Computed properties of MgGeNAs (P3m1)

MgGeNAs was modelled from MgGeNSb (P3m1; itself made from AlN by substitution) by replacing Sb by As.

The geometry is from PBEsol (our DFT code, 420 eV cutoff) under symmetry constraints. Single-point runs followed with the hybrid HSE06 (our DFT code). Values from the machine-learned potential MACE-MPA-0 and r2SCAN (our DFT code) follow a separate relaxation.

Computing times, on virtual CPUs of a shared Intel Xeon (Granite Rapids) server
Method | k-points | One run
PBEsol (our DFT code) | 11×11×5 | 49 s on 1 CPU
r2SCAN (our DFT code) | 11×11×5 | 26 s on 1 CPU
HSE06 (our DFT code) | 6×6×3 | 1.8 min on 1 CPU
MACE-MPA-0 | n/a | under 1 s on 1 CPU
One run is the wall time to compute the 4-atom cell from scratch, at fixed geometry with those k-points, plus any analysis of its bands, orbitals and charges, which differs between methods.

The HSE06 k-mesh misses a band edge, which was reached by a step of 0.10 eV along the PBEsol bands. In PBEsol, the conduction edge lies off the points of symmetry and was only roughly located, which at times puts the electron mass 10% or more off.

The crystal is trigonal (P3m1). Its primitive cell in extended XYZ format, in Å:
4
Lattice="1.819 3.1506 0 1.819 -3.1506 0 0 0 -6.2437" pbc="T T T"
N 0 0 -0.837
Mg 1.819 1.05 -0.393
Ge 0 0 -2.658
As 1.819 1.05 -3.853

Mg has 1 As at 2.78 and 3 N at 2.15 Å; Ge has 3 As at 2.42 and 1 N at 1.82 Å.

Property | PBEsol | HSE06 | MACE-MPA-0 | r2SCAN
Band gap (eV) | 0.88 | 1.64 | n/a | 1.31
Formation energy (eV/atom) | −0.356 | n/a | −0.404 | −0.439
Volume per atom (Å³) | 17.89 | n/a | 18.21 | 17.95
Bulk modulus (GPa) | 71 | n/a | 81 | n/a
Harmonic-mean electron mass (m_e) | 0.275 | n/a | n/a | 0.312
Harmonic-mean hole mass (m_e) | 0.18 | n/a | n/a | 0.23
Shear modulus (GPa) | 34 | n/a | 37 | n/a
Debye temperature from elasticity (K) | 357 | n/a | 371 | n/a
Highest TO phonon at Γ (cm⁻¹) | 684 | n/a | 639 | 703

In PBEsol the gap is indirect. Local-orbital PBE+D3 in the program CP2K has no result, as it failed a test of convergence.

At 0 K, PBEsol finds no imaginary vibration at the zone centre.